Relaxed structures: BaCo2As2

Biaxial strain was applied to BaCo2As2 in the (001) plane. Positive strain is tensile. Indices refer to the conventional cell of the ordered crystal (I4/mmm). The atoms and the rest of the lattice relaxed, so that the only stress is the imposed one.

BaCo2As2 (I4/mmm), +1.5% biaxial strain in the (001) plane, spin-polarized, relaxed in PBEsol:
{"group": "I4/mmm", "cell": {"a": 3.878, "c": 12.516}, "sites": [["As", "4e", 0, 0, 0.3485], ["Ba", "2a", 0, 0, 0], ["Co", "4d", 0, 0.5, 0.25]]}

BaCo2As2 (I4/mmm), +3% biaxial strain in the (001) plane, spin-polarized, relaxed in PBEsol:
{"group": "I4/mmm", "cell": {"a": 3.936, "c": 12.274}, "sites": [["As", "4e", 0, 0, 0.3474], ["Ba", "2a", 0, 0, 0], ["Co", "4d", 0, 0.5, 0.25]]}

BaCo2As2 (I4/mmm), +4.5% biaxial strain in the (001) plane, spin-polarized, relaxed in PBEsol:
{"group": "I4/mmm", "cell": {"a": 3.993, "c": 12.039}, "sites": [["As", "4e", 0, 0, 0.3465], ["Ba", "2a", 0, 0, 0], ["Co", "4d", 0, 0.5, 0.25]]}

BaCo2As2 (I4/mmm), +4.5% biaxial strain in the (001) plane, other dimensions held, spin-polarized, relaxed in PBEsol:
{"group": "I4/mmm", "cell": {"a": 3.993, "c": 12.772}, "sites": [["As", "4e", 0, 0, 0.3433], ["Ba", "2a", 0, 0, 0], ["Co", "4d", 0, 0.5, 0.25]]}
